Relaxed structures: MnGa4

In MnGa4, one Ga atom in 24 was replaced by Zn, Ge or Sn. All runs used one cell of 30 atoms, in which the atoms and the lattice relaxed.

MnGa4 (R-3m), spin-polarized, relaxed in PBEsol (GPAW):
{"group": "R-3m", "cell": {"a": 7.831, "c": 4.791}, "sites": [["Ga", "3b", 0, 0, 0.5], ["Ga", "9d", 0, 0.5, 0.5], ["Mn", "3a", 0, 0, 0]]}

Zn substituting for Ga in MnGa4 (R-3m), 1 in 24, spin-polarized, relaxed in PBEsol (GPAW):
{"group": "P-3m1", "cell": {"a": 7.81, "c": 9.61}, "sites": [["Ga", "1a", 0, 0, 0], ["Ga", "2d", "1/3", "2/3", 0.3334], ["Ga", "2d", "1/3", "2/3", 0.8323], ["Ga", "3e", 0, 0.5, 0], ["Ga", "3f", 0, 0.5, 0.5], ["Ga", "6i", 0.1642, 0.3285, 0.6628], ["Ga", "6i", 0.1667, 0.3333, 0.167], ["Mn", "2c", 0, 0, 0.2458], ["Mn", "2d", "1/3", "2/3", 0.0833], ["Mn", "2d", "1/3", "2/3", 0.5836], ["Zn", "1b", 0, 0, 0.5]]}

Ge substituting for Ga in MnGa4 (R-3m), 1 in 24, spin-polarized, relaxed in PBEsol (GPAW):
{"group": "P-3m1", "cell": {"a": 7.842, "c": 9.557}, "sites": [["Ga", "1a", 0, 0, 0], ["Ga", "2d", "1/3", "2/3", 0.3324], ["Ga", "2d", "1/3", "2/3", 0.8329], ["Ga", "3e", 0, 0.5, 0], ["Ga", "3f", 0, 0.5, 0.5], ["Ga", "6i", 0.1665, 0.333, 0.1666], ["Ga", "6i", 0.1675, 0.335, 0.6662], ["Ge", "1b", 0, 0, 0.5], ["Mn", "2c", 0, 0, 0.2533], ["Mn", "2d", "1/3", "2/3", 0.0823], ["Mn", "2d", "1/3", "2/3", 0.5822]]}

Sn substituting for Ga in MnGa4 (R-3m), 1 in 24, spin-polarized, relaxed in PBEsol (GPAW):
{"group": "P-3m1", "cell": {"a": 7.841, "c": 9.699}, "sites": [["Ga", "1a", 0, 0, 0], ["Ga", "2d", "1/3", "2/3", 0.3339], ["Ga", "2d", "1/3", "2/3", 0.8354], ["Ga", "3e", 0, 0.5, 0], ["Ga", "3f", 0, 0.5, 0.5], ["Ga", "6i", 0.1674, 0.3348, 0.1653], ["Ga", "6i", 0.1693, 0.3386, 0.675], ["Mn", "2c", 0, 0, 0.2434], ["Mn", "2d", "1/3", "2/3", 0.0832], ["Mn", "2d", "1/3", "2/3", 0.5841], ["Sn", "1b", 0, 0, 0.5]]}
